Relaxed structures: AgIn3

Films of AgIn3 with (11-20) faces were cut to different thicknesses. Each has the bulk's composition, and bare surfaces. The in-plane lattice was held at the bulk's, and all atoms relaxed.

AgIn3 (P-6m2), relaxed in r2SCAN:
{"group": "P-6m2", "cell": {"a": 3.259, "c": 10.295}, "sites": [["Ag", "1a", 0, 0, 0], ["In", "1b", 0, 0, 0.5], ["In", "2h", "1/3", "2/3", 0.2265]]}

AgIn3 (P-6m2), relaxed in PBEsol:
{"group": "P-6m2", "cell": {"a": 3.231, "c": 10.152}, "sites": [["Ag", "1a", 0, 0, 0], ["In", "1b", 0, 0, 0.5], ["In", "2h", "1/3", "2/3", 0.2261]]}

AgIn3 (P-6m2), relaxed in r2SCAN+D3(BJ):
{"group": "P-6m2", "cell": {"a": 3.228, "c": 10.225}, "sites": [["Ag", "1a", 0, 0, 0], ["In", "1b", 0, 0, 0.5], ["In", "2h", "1/3", "2/3", 0.2275]]}

The (11-20) surface of AgIn3 (P-6m2), 4.8 Å film, relaxed in r2SCAN:
12
Lattice="10.2945 0 0 0 5.6447 0 0 0 16.231" pbc="T T F"
In 2.375 1.209 6.402
In 7.919 1.209 6.402
In 5.147 2.33 6.481
Ag 0 2.726 6.744
Ag 0 0.035 8.115
In 2.378 3.976 8.115
In 7.916 3.976 8.115
In 5.147 5.287 8.115
Ag 0 2.726 9.487
In 2.375 1.209 9.829
In 7.919 1.209 9.829
In 5.147 2.33 9.75

The (11-20) surface of AgIn3 (P-6m2), 4.8 Å film, relaxed in PBEsol:
12
Lattice="10.1539 0 0 0 5.5953 0 0 0 16.231" pbc="T T F"
In 2.38 1.126 6.423
In 7.774 1.126 6.423
In 5.077 2.512 6.497
Ag 0 2.641 6.761
In 2.342 3.883 8.115
In 7.812 3.883 8.115
In 5.077 5.409 8.115
Ag 0 5.586 8.115
Ag 0 2.641 9.47
In 5.077 2.512 9.734
In 2.38 1.126 9.808
In 7.774 1.126 9.808

The (11-20) surface of AgIn3 (P-6m2), 4.8 Å film, relaxed in r2SCAN+D3(BJ):
12
Lattice="10.2262 0 0 0 5.5906 0 0 0 16.231" pbc="T T F"
In 2.382 1.149 6.392
In 7.844 1.149 6.392
In 5.113 2.435 6.472
Ag 0 2.677 6.752
In 2.389 3.9 8.115
In 7.837 3.9 8.115
In 5.113 5.347 8.115
Ag 0 5.578 8.115
Ag 0 2.677 9.479
In 2.382 1.149 9.839
In 7.844 1.149 9.839
In 5.113 2.435 9.759

The (11-20) surface of AgIn3 (P-6m2), 6.5 Å film, relaxed in r2SCAN:
16
Lattice="10.2945 0 0 0 5.6447 0 0 0 17.8465" pbc="T T F"
In 2.317 1.414 6.461
In 7.977 1.414 6.461
In 5.147 1.99 6.739
Ag 0 5.548 6.969
Ag 0 2.625 7.862
In 2.281 4.261 7.998
In 8.013 4.261 7.998
In 5.147 4.829 7.982
In 2.281 1.438 9.849
In 8.013 1.438 9.849
In 5.147 2.007 9.865
Ag 0 5.448 9.985
Ag 0 2.726 10.878
In 5.147 4.812 11.107
In 2.317 4.237 11.385
In 7.977 4.237 11.385

The (11-20) surface of AgIn3 (P-6m2), 6.5 Å film, relaxed in PBEsol:
16
Lattice="10.1539 0 0 0 5.5953 0 0 0 17.8465" pbc="T T F"
In 2.326 1.239 6.485
In 7.828 1.239 6.485
In 5.077 2.455 6.646
Ag 0 5.335 7.144
Ag 0 2.481 7.832
In 2.365 4.018 7.995
In 7.789 4.018 7.995
In 5.077 5.327 7.996
In 2.365 1.221 9.851
In 7.789 1.221 9.851
In 5.077 2.529 9.85
Ag 0 5.279 10.014
Ag 0 2.538 10.702
In 5.077 5.252 11.201
In 2.326 4.036 11.362
In 7.828 4.036 11.362

The (11-20) surface of AgIn3 (P-6m2), 6.5 Å film, relaxed in r2SCAN+D3(BJ):
16
Lattice="10.2262 0 0 0 5.5906 0 0 0 17.8465" pbc="T T F"
In 2.319 1.314 6.426
In 7.907 1.314 6.426
In 5.113 2.247 6.708
Ag 0 5.394 6.964
Ag 0 2.505 7.933
In 2.321 4.11 7.973
In 7.905 4.11 7.973
In 5.113 5.095 7.971
In 2.321 1.314 9.873
In 7.905 1.314 9.873
In 5.113 2.299 9.875
Ag 0 5.301 9.913
Ag 0 2.599 10.883
In 5.113 5.043 11.139
In 2.319 4.11 11.421
In 7.907 4.11 11.421

The (11-20) surface of AgIn3 (P-6m2), 8.1 Å film, relaxed in r2SCAN:
20
Lattice="10.2945 0 0 0 5.6447 0 0 0 19.462" pbc="T T F"
In 5.147 2.723 6.415
In 2.461 1.011 6.604
In 7.834 1.011 6.604
Ag 0 5.231 7.114
Ag 0 2.373 7.49
In 5.147 5.561 8.002
In 2.478 3.848 8.061
In 7.816 3.848 8.061
In 1.672 1.069 9.731
In 8.623 1.069 9.731
In 5.147 2.705 9.731
Ag 0 4.154 9.731
In 2.478 3.848 11.401
In 7.816 3.848 11.401
In 5.147 5.561 11.46
Ag 0 2.373 11.972
Ag 0 5.231 12.348
In 2.461 1.011 12.858
In 7.834 1.011 12.858
In 5.147 2.723 13.047

The (11-20) surface of AgIn3 (P-6m2), 8.1 Å film, relaxed in PBEsol:
20
Lattice="10.1539 0 0 0 5.5953 0 0 0 19.462" pbc="T T F"
In 5.077 2.756 6.441
In 2.427 0.99 6.6
In 7.727 0.99 6.6
Ag 0 5.171 7.154
Ag 0 2.328 7.534
In 5.077 5.569 8.046
In 2.449 3.801 8.066
In 7.705 3.801 8.066
In 1.696 1.032 9.731
In 8.458 1.032 9.731
In 5.077 2.701 9.731
Ag 0 4.107 9.731
In 2.449 3.801 11.396
In 7.705 3.801 11.396
In 5.077 5.569 11.416
Ag 0 2.328 11.928
Ag 0 5.171 12.308
In 2.427 0.99 12.862
In 7.727 0.99 12.862
In 5.077 2.756 13.021

The (11-20) surface of AgIn3 (P-6m2), 8.1 Å film, relaxed in r2SCAN+D3(BJ):
20
Lattice="10.2262 0 0 0 5.5906 0 0 0 19.462" pbc="T T F"
In 5.113 2.757 6.316
In 2.46 0.993 6.598
In 7.766 0.993 6.598
Ag 0 5.159 7.106
Ag 0 2.327 7.513
In 5.113 5.552 7.997
In 2.476 3.798 8.071
In 7.75 3.798 8.071
In 1.679 1.04 9.731
In 8.547 1.04 9.731
In 5.113 2.687 9.731
Ag 0 4.111 9.731
In 2.476 3.798 11.391
In 7.75 3.798 11.391
In 5.113 5.552 11.465
Ag 0 2.327 11.949
Ag 0 5.159 12.356
In 2.46 0.993 12.864
In 7.766 0.993 12.864
In 5.113 2.757 13.146

The (11-20) surface of AgIn3 (P-6m2), 9.7 Å film, relaxed in r2SCAN:
24
Lattice="10.2945 0 0 0 5.6447 0 0 0 21.0775" pbc="T T F"
In 2.383 0.571 6.508
In 7.912 0.571 6.508
In 5.147 4.056 6.462
Ag 0 2.081 7.205
In 5.147 1.237 8.002
In 2.436 3.436 8.069
In 7.858 3.436 8.069
Ag 0 5 8.186
In 2.345 0.656 9.725
In 7.95 0.656 9.725
In 5.147 3.975 9.813
Ag 0 2.545 9.976
Ag 0 5.368 11.102
In 5.147 1.153 11.264
In 2.345 3.479 11.352
In 7.95 3.479 11.352
Ag 0 2.178 12.891
In 2.436 0.614 13.008
In 7.858 0.614 13.008
In 5.147 4.06 13.075
Ag 0 4.903 13.873
In 5.147 1.234 14.615
In 2.383 3.393 14.57
In 7.912 3.393 14.57

The (11-20) surface of AgIn3 (P-6m2), 9.7 Å film, relaxed in PBEsol:
24
Lattice="10.1539 0 0 0 5.5953 0 0 0 21.0775" pbc="T T F"
In 2.339 0.523 6.522
In 7.815 0.523 6.522
In 5.077 4.114 6.461
Ag 0 2.011 7.232
In 5.077 1.324 7.994
In 2.401 3.366 8.055
In 7.753 3.366 8.055
Ag 0 4.918 8.221
In 2.321 0.621 9.726
In 7.833 0.621 9.726
In 5.077 4.087 9.787
Ag 0 2.501 9.977
Ag 0 5.298 11.101
In 5.077 1.29 11.291
In 2.321 3.419 11.351
In 7.833 3.419 11.351
Ag 0 2.121 12.856
In 2.401 0.568 13.022
In 7.753 0.568 13.022
In 5.077 4.121 13.084
Ag 0 4.809 13.845
In 5.077 1.317 14.617
In 2.339 3.321 14.555
In 7.815 3.321 14.555

The (11-20) surface of AgIn3 (P-6m2), 9.7 Å film, relaxed in r2SCAN+D3(BJ):
24
Lattice="10.2262 0 0 0 5.5906 0 0 0 21.0775" pbc="T T F"
In 2.371 0.558 6.517
In 7.855 0.558 6.517
In 5.113 4.032 6.462
Ag 0 2.077 7.188
In 5.113 1.241 8.015
In 2.425 3.397 8.079
In 7.801 3.397 8.079
Ag 0 4.966 8.212
In 2.337 0.637 9.732
In 7.89 0.637 9.732
In 5.113 3.96 9.81
Ag 0 2.495 9.96
Ag 0 5.29 11.118
In 5.113 1.165 11.267
In 2.337 3.432 11.346
In 7.89 3.432 11.346
Ag 0 2.17 12.865
In 2.425 0.602 12.998
In 7.801 0.602 12.998
In 5.113 4.036 13.063
Ag 0 4.872 13.89
In 5.113 1.236 14.615
In 2.371 3.353 14.561
In 7.855 3.353 14.561
